Relaxed structures: Rh2Ni2AsP

In Rh2Ni2AsP, a fraction x of the Rh atoms was replaced by Pd. Every composition used one cell of 12 atoms with 4 of these sites, and the atoms and the lattice relaxed.

Rh2Ni2AsP (P4mm), relaxed in PBEsol (our DFT code):
{"group": "P4mm", "cell": {"a": 3.509, "c": 5.986}, "sites": [["As", "1b", 0.5, 0.5, 0.7363], ["Ni", "2c", 0, 0.5, 0.9991], ["P", "1a", 0, 0, 0.2354], ["Rh", "1a", 0, 0, 0.6102], ["Rh", "1b", 0.5, 0.5, 0.343]]}

Rh2Ni2AsP (P4mm), relaxed in LDA (VASP):
{"group": "P4mm", "cell": {"a": 3.489, "c": 5.956}, "sites": [["As", "1a", 0, 0, 0.7368], ["Ni", "2c", 0, 0.5, 0.9989], ["P", "1b", 0.5, 0.5, 0.2348], ["Rh", "1a", 0, 0, 0.3427], ["Rh", "1b", 0.5, 0.5, 0.6109]]}

Rh2Ni2AsP (P4mm), relaxed in r2SCAN-L (VASP):
{"group": "P4mm", "cell": {"a": 3.561, "c": 6.028}, "sites": [["As", "1b", 0.5, 0.5, 0.7376], ["Ni", "2c", 0, 0.5, 0.9998], ["P", "1a", 0, 0, 0.2337], ["Rh", "1a", 0, 0, 0.6091], ["Rh", "1b", 0.5, 0.5, 0.343]]}

Rh2Ni2AsP (P4mm), relaxed in HSE06 (our DFT code):
{"group": "P4mm", "cell": {"a": 3.506, "c": 5.972}, "sites": [["As", "1a", 0, 0, 0.7365], ["Ni", "2c", 0, 0.5, 0.9987], ["P", "1b", 0.5, 0.5, 0.2357], ["Rh", "1a", 0, 0, 0.3442], ["Rh", "1b", 0.5, 0.5, 0.6092]]}

Rh2Ni2AsP (P4mm), relaxed in HSEsol (our DFT code):
{"group": "P4mm", "cell": {"a": 3.476, "c": 5.93}, "sites": [["As", "1b", 0.5, 0.5, 0.7368], ["Ni", "2c", 0, 0.5, 0.9984], ["P", "1a", 0, 0, 0.2355], ["Rh", "1a", 0, 0, 0.61], ["Rh", "1b", 0.5, 0.5, 0.3439]]}

PdRh3Ni4As2P2 (I4mm), relaxed in r2SCAN (our DFT code):
{"group": "I4mm", "cell": {"a": 5.038, "c": 11.991}, "sites": [["As", "2a", 0, 0, 0.3719], ["As", "2a", 0, 0, 0.868], ["Ni", "8c", 0.2492, 0.2492, 0.0003], ["P", "4b", 0, 0.5, 0.1156], ["Pd", "2a", 0, 0, 0.1732], ["Rh", "2a", 0, 0, 0.6713], ["Rh", "4b", 0, 0.5, 0.3031]]}

PdRhNi2AsP (P4mm), relaxed in PBEsol (our DFT code):
{"group": "P4mm", "cell": {"a": 3.551, "c": 6.032}, "sites": [["As", "1a", 0, 0, 0.7409], ["Ni", "2c", 0, 0.5, 0.001], ["P", "1b", 0.5, 0.5, 0.23], ["Pd", "1a", 0, 0, 0.3467], ["Rh", "1b", 0.5, 0.5, 0.6033]]}

PdRhNi2AsP (P4mm), relaxed in LDA (VASP):
{"group": "P4mm", "cell": {"a": 3.527, "c": 6.001}, "sites": [["As", "1a", 0, 0, 0.7412], ["Ni", "2c", 0, 0.5, 0.0008], ["P", "1b", 0.5, 0.5, 0.2296], ["Pd", "1a", 0, 0, 0.3465], ["Rh", "1b", 0.5, 0.5, 0.604]]}

PdRhNi2AsP (P4mm), relaxed in r2SCAN (our DFT code):
{"group": "P4mm", "cell": {"a": 3.584, "c": 6.033}, "sites": [["As", "1a", 0, 0, 0.7426], ["Ni", "2c", 0, 0.5, 0.0017], ["P", "1b", 0.5, 0.5, 0.2282], ["Pd", "1a", 0, 0, 0.3472], ["Rh", "1b", 0.5, 0.5, 0.6016]]}

PdRhNi2AsP (P4mm), relaxed in r2SCAN-L (VASP):
{"group": "P4mm", "cell": {"a": 3.611, "c": 6.074}, "sites": [["As", "1b", 0.5, 0.5, 0.7431], ["Ni", "2c", 0, 0.5, 0.0018], ["P", "1a", 0, 0, 0.2274], ["Pd", "1b", 0.5, 0.5, 0.347], ["Rh", "1a", 0, 0, 0.6019]]}

PdRhNi2AsP (P4mm), relaxed in HSE06 (our DFT code):
{"group": "P4mm", "cell": {"a": 3.553, "c": 6.03}, "sites": [["As", "1b", 0.5, 0.5, 0.7414], ["Ni", "2c", 0, 0.5, 0.0011], ["P", "1a", 0, 0, 0.2299], ["Pd", "1b", 0.5, 0.5, 0.3491], ["Rh", "1a", 0, 0, 0.6004]]}

PdRhNi2AsP (P4mm), relaxed in HSEsol (our DFT code):
{"group": "P4mm", "cell": {"a": 3.518, "c": 5.988}, "sites": [["As", "1a", 0, 0, 0.7414], ["Ni", "2c", 0, 0.5, 0.0007], ["P", "1b", 0.5, 0.5, 0.23], ["Pd", "1a", 0, 0, 0.3488], ["Rh", "1b", 0.5, 0.5, 0.6013]]}

Pd3RhNi4As2P2 (I4mm), relaxed in r2SCAN (our DFT code):
{"group": "I4mm", "cell": {"a": 5.116, "c": 12.087}, "sites": [["As", "4b", 0, 0.5, 0.373], ["Ni", "8c", 0.2491, 0.2491, 0.501], ["P", "2a", 0, 0, 0.1094], ["P", "2a", 0, 0, 0.6146], ["Pd", "2a", 0, 0, 0.3007], ["Pd", "4b", 0, 0.5, 0.1738], ["Rh", "2a", 0, 0, 0.8008]]}

Pd2Ni2AsP (P4mm), relaxed in PBEsol (our DFT code):
{"group": "P4mm", "cell": {"a": 3.611, "c": 6.053}, "sites": [["As", "1b", 0.5, 0.5, 0.7471], ["Ni", "2c", 0, 0.5, 0.0025], ["P", "1a", 0, 0, 0.2228], ["Pd", "1a", 0, 0, 0.6018], ["Pd", "1b", 0.5, 0.5, 0.3464]]}

Pd2Ni2AsP (P4mm), relaxed in r2SCAN (our DFT code):
{"group": "P4mm", "cell": {"a": 3.663, "c": 6.025}, "sites": [["As", "1b", 0.5, 0.5, 0.7513], ["Ni", "2c", 0, 0.5, 0.003], ["P", "1a", 0, 0, 0.2186], ["Pd", "1a", 0, 0, 0.6005], ["Pd", "1b", 0.5, 0.5, 0.3466]]}

Pd2Ni2AsP (P4mm), relaxed in HSE06 (our DFT code):
{"group": "P4mm", "cell": {"a": 3.629, "c": 6.042}, "sites": [["As", "1a", 0, 0, 0.7495], ["Ni", "2c", 0, 0.5, 0.0021], ["P", "1b", 0.5, 0.5, 0.2205], ["Pd", "1a", 0, 0, 0.3486], ["Pd", "1b", 0.5, 0.5, 0.6]]}

Pd2Ni2AsP (P4mm), relaxed in HSEsol (our DFT code):
{"group": "P4mm", "cell": {"a": 3.58, "c": 6.024}, "sites": [["As", "1b", 0.5, 0.5, 0.7485], ["Ni", "2c", 0, 0.5, 0.0018], ["P", "1a", 0, 0, 0.2217], ["Pd", "1a", 0, 0, 0.5997], ["Pd", "1b", 0.5, 0.5, 0.3495]]}
